Relaxed structures: GdLaO3

Superlattices of GdLaO3 and GdYO3 were built with (0001) interfaces. Each has n planes of La and then n of Y, and n was varied. Each stands free: its atoms and lattice relaxed, so the two kinds of layer share one in-plane lattice. The two pure crystals are given unstrained, in the same structure.

Gd2LaYO6 (P3m1), 2 + 2 superlattice, spin-polarized, relaxed in PBEsol (VASP):
{"group": "P3m1", "cell": {"a": 3.743, "c": 23.47}, "sites": [["Gd", "1c", "2/3", "1/3", 0.0708], ["Gd", "1c", "2/3", "1/3", 0.3128], ["Gd", "1c", "2/3", "1/3", 0.5548], ["Gd", "1c", "2/3", "1/3", 0.8128], ["La", "1a", 0, 0, 0.6856], ["La", "1a", 0, 0, 0.9437], ["O", "1a", 0, 0, 0.0955], ["O", "1a", 0, 0, 0.3375], ["O", "1a", 0, 0, 0.5793], ["O", "1a", 0, 0, 0.8374], ["O", "1b", "1/3", "2/3", 0.0075], ["O", "1b", "1/3", "2/3", 0.2506], ["O", "1b", "1/3", "2/3", 0.4925], ["O", "1b", "1/3", "2/3", 0.7494], ["O", "1c", "2/3", "1/3", 0.1678], ["O", "1c", "2/3", "1/3", 0.4099], ["O", "1c", "2/3", "1/3", 0.6532], ["O", "1c", "2/3", "1/3", 0.9112], ["Y", "1a", 0, 0, 0.1928], ["Y", "1a", 0, 0, 0.4348]]}

GdYO3 (P3m1), spin-polarized, relaxed in PBEsol (VASP):
{"group": "P3m1", "cell": {"a": 3.671, "c": 5.809}, "sites": [["Gd", "1c", "2/3", "1/3", 0.2452], ["O", "1a", 0, 0, 0.3576], ["O", "1b", "1/3", "2/3", 0.9981], ["O", "1c", "2/3", "1/3", 0.65], ["Y", "1a", 0, 0, 0.7492]]}
